Relaxed structures: WNi2

One point defect at a time was put into WNi2: W-on-Ni antisite; W vacancy; C interstitial. The perfect cell has 36 atoms. Its lattice was held, and the atoms relaxed.

WNi2 (P6/mmm), relaxed in r2SCAN+rVV10:
{"group": "P6/mmm", "cell": {"a": 4.051, "c": 2.526}, "sites": [["Ni", "2d", "1/3", "2/3", 0.5], ["W", "1a", 0, 0, 0]]}

A neutral W-on-Ni antisite in WNi2 (P6/mmm), 36-atom cell, relaxed in r2SCAN:
{"group": "P-6m2", "cell": {"a": 8.126, "c": 7.598}, "sites": [["Ni", "1e", "2/3", "1/3", 0], ["Ni", "2g", 0, 0, 0.3263], ["Ni", "2i", "2/3", "1/3", 0.3385], ["Ni", "3j", 0.0016, 0.5008, 0], ["Ni", "3j", 0.1686, 0.3371, 0], ["Ni", "6n", 0.0017, 0.5008, 0.3352], ["Ni", "6n", 0.1654, 0.3308, 0.331], ["W", "1a", 0, 0, 0], ["W", "1d", "1/3", "2/3", 0.5], ["W", "2h", "1/3", "2/3", 0.1693], ["W", "3k", 0.3304, 0.1652, 0.5], ["W", "6n", 0.3507, 0.1754, 0.1696]]}

A neutral W-on-Ni antisite in WNi2 (P6/mmm), 36-atom cell, relaxed in PBEsol:
{"group": "P-6m2", "cell": {"a": 8.095, "c": 7.593}, "sites": [["Ni", "1f", "2/3", "1/3", 0.5], ["Ni", "2g", 0, 0, 0.1724], ["Ni", "2i", "2/3", "1/3", 0.1619], ["Ni", "3k", 0.0013, 0.5007, 0.5], ["Ni", "3k", 0.1686, 0.3373, 0.5], ["Ni", "6n", 0.0016, 0.5008, 0.1649], ["Ni", "6n", 0.1655, 0.331, 0.1689], ["W", "1b", 0, 0, 0.5], ["W", "1c", "1/3", "2/3", 0], ["W", "2h", "1/3", "2/3", 0.3308], ["W", "3j", 0.3308, 0.1654, 0], ["W", "6n", 0.3498, 0.1749, 0.3304]]}

A neutral W-on-Ni antisite in WNi2 (P6/mmm), 36-atom cell, relaxed in r2SCAN+rVV10:
{"group": "P-6m2", "cell": {"a": 8.101, "c": 7.578}, "sites": [["Ni", "1b", 0, 0, 0.5], ["Ni", "2g", 0, 0, 0.1615], ["Ni", "2h", "1/3", "2/3", 0.1733], ["Ni", "3k", 0.3349, 0.1675, 0.5], ["Ni", "3k", 0.5019, 0.0039, 0.5], ["Ni", "6n", 0.0026, 0.5013, 0.169], ["Ni", "6n", 0.335, 0.1675, 0.1648], ["W", "1d", "1/3", "2/3", 0.5], ["W", "1e", "2/3", "1/3", 0], ["W", "2i", "2/3", "1/3", 0.3307], ["W", "3j", 0.1681, 0.3362, 0], ["W", "6n", 0.158, 0.316, 0.3303]]}

A neutral W vacancy in WNi2 (P6/mmm), 36-atom cell, relaxed in r2SCAN:
{"group": "P6/mmm", "cell": {"a": 8.126, "c": 7.598}, "sites": [["Ni", "2d", "1/3", "2/3", 0.5], ["Ni", "4h", "1/3", "2/3", 0.1644], ["Ni", "6m", 0.1653, 0.3306, 0.5], ["Ni", "12o", 0.1655, 0.331, 0.1654], ["W", "2e", 0, 0, 0.313], ["W", "3f", 0, 0.5, 0], ["W", "6i", 0, 0.5, 0.334]]}

A neutral W vacancy in WNi2 (P6/mmm), 36-atom cell, relaxed in PBEsol:
{"group": "P6/mmm", "cell": {"a": 8.095, "c": 7.593}, "sites": [["Ni", "2d", "1/3", "2/3", 0.5], ["Ni", "4h", "1/3", "2/3", 0.1649], ["Ni", "6m", 0.1656, 0.3313, 0.5], ["Ni", "12o", 0.1655, 0.3311, 0.1649], ["W", "2e", 0, 0, 0.3174], ["W", "3f", 0, 0.5, 0], ["W", "6i", 0, 0.5, 0.3341]]}

A neutral W vacancy in WNi2 (P6/mmm), 36-atom cell, relaxed in r2SCAN+rVV10:
{"group": "P6/mmm", "cell": {"a": 8.101, "c": 7.578}, "sites": [["Ni", "2d", "1/3", "2/3", 0.5], ["Ni", "4h", "1/3", "2/3", 0.1645], ["Ni", "6m", 0.1653, 0.3306, 0.5], ["Ni", "12o", 0.1654, 0.3309, 0.1651], ["W", "2e", 0, 0, 0.3127], ["W", "3f", 0, 0.5, 0], ["W", "6i", 0, 0.5, 0.334]]}

A neutral C interstitial in WNi2 (P6/mmm), 36-atom cell, relaxed in r2SCAN:
{"group": "Cmmm", "cell": {"a": 8.126, "b": 14.074, "c": 7.598}, "sites": [["C", "2a", 0, 0, 0], ["Ni", "4j", 0, 0.0836, 0.5], ["Ni", "4j", 0, 0.4167, 0.5], ["Ni", "8n", 0, 0.0856, 0.1788], ["Ni", "8n", 0, 0.4165, 0.1685], ["Ni", "8q", 0.2496, 0.1667, 0.5], ["Ni", "16r", 0.2496, 0.1668, 0.1675], ["W", "4g", 0.24, 0.5, 0], ["W", "4i", 0, 0.2531, 0], ["W", "8n", 0, 0.2524, 0.3341], ["W", "8o", 0.2455, 0.5, 0.3362]]}

A neutral C interstitial in WNi2 (P6/mmm), 36-atom cell, relaxed in PBEsol:
{"group": "Cmmm", "cell": {"a": 8.095, "b": 14.021, "c": 7.593}, "sites": [["C", "2b", 0, 0.5, 0], ["Ni", "4j", 0, 0.0833, 0.5], ["Ni", "4j", 0, 0.4164, 0.5], ["Ni", "8n", 0, 0.0835, 0.1685], ["Ni", "8n", 0, 0.4143, 0.1789], ["Ni", "8q", 0.2497, 0.3333, 0.5], ["Ni", "16r", 0.2497, 0.3332, 0.1675], ["W", "4g", 0.2399, 0, 0], ["W", "4i", 0, 0.2472, 0], ["W", "8n", 0, 0.2477, 0.3341], ["W", "8o", 0.2457, 0, 0.3361]]}

A neutral C interstitial in WNi2 (P6/mmm), 36-atom cell, relaxed in r2SCAN+rVV10:
{"group": "Cmmm", "cell": {"a": 8.101, "b": 14.031, "c": 7.578}, "sites": [["C", "2b", 0, 0.5, 0], ["Ni", "4j", 0, 0.0833, 0.5], ["Ni", "4j", 0, 0.4164, 0.5], ["Ni", "8n", 0, 0.0836, 0.1686], ["Ni", "8n", 0, 0.4143, 0.1791], ["Ni", "8q", 0.2496, 0.3333, 0.5], ["Ni", "16r", 0.2496, 0.3332, 0.1675], ["W", "4g", 0.2397, 0, 0], ["W", "4i", 0, 0.247, 0], ["W", "8n", 0, 0.2476, 0.3341], ["W", "8o", 0.2455, 0, 0.3362]]}
